Relaxed structures: Sc2AlN3

One point defect at a time was put into Sc2AlN3: N vacancy (site 1 of 2); N vacancy (site 2 of 2); Li interstitial. The perfect cell has 30 atoms. Its lattice was held, and the atoms relaxed.

A neutral N vacancy (site 1 of 2) in Sc2AlN3 (Immm), 30-atom cell, relaxed in PBE (VASP):
{"group": "C2/m", "cell": {"a": 10.276, "b": 9.237, "c": 7.617, "beta": 118.34}, "sites": [["Al", "2d", 0, 0.5, 0.5], ["Al", "4i", 0.1057, 0, 0.9082], ["Al", "4i", 0.2111, 0.5, 0.3177], ["N", "4g", 0, 0.1549, 0], ["N", "4i", 0.1048, 0, 0.407], ["N", "4i", 0.2, 0.5, 0.8038], ["N", "8j", 0.0991, 0.3459, 0.3984], ["N", "8j", 0.1996, 0.1553, 0.8021], ["Sc", "4h", 0, 0.1664, 0.5], ["Sc", "8j", 0.1006, 0.3301, 0.8967], ["Sc", "8j", 0.1991, 0.167, 0.2994]]}

A neutral Li interstitial in Sc2AlN3 (Immm), 30-atom cell, relaxed in PBE (VASP):
31
Lattice="-4.6276 -2.2329 -4.6183 -4.6276 -2.2329 4.6183 -6.1701 4.4658 0" pbc="T T T"
N -7.745 0.025 -3.19
Sc -4.672 -2.046 -2.935
Sc -9.348 0.011 -1.564
N -9.295 -2.161 -1.451
Sc -12.409 0.029 -1.516
Sc -3.061 0.039 -1.528
Sc -6.239 0.072 -1.523
N -6.246 2.256 -1.45
N -6.22 -2.169 -1.408
N -9.322 2.264 -1.41
Al -10.805 -2.208 0
Al -7.765 -2.211 0
Al -4.714 -2.197 0
N -10.867 0.033 0
N -7.796 0.047 0
N -13.97 0.124 0
N -4.644 0.052 0
N -1.534 0.127 0
Al -7.969 2.014 0
Al -4.447 2.015 0
Li -6.211 3.331 0
N -6.22 -2.169 1.408
N -9.322 2.264 1.41
N -9.295 -2.161 1.451
Sc -12.409 0.029 1.516
Sc -3.061 0.039 1.528
Sc -6.239 0.072 1.523
N -6.246 2.256 1.45
Sc -9.348 0.011 1.564
Sc -4.672 -2.046 2.935
N -7.745 0.025 3.19
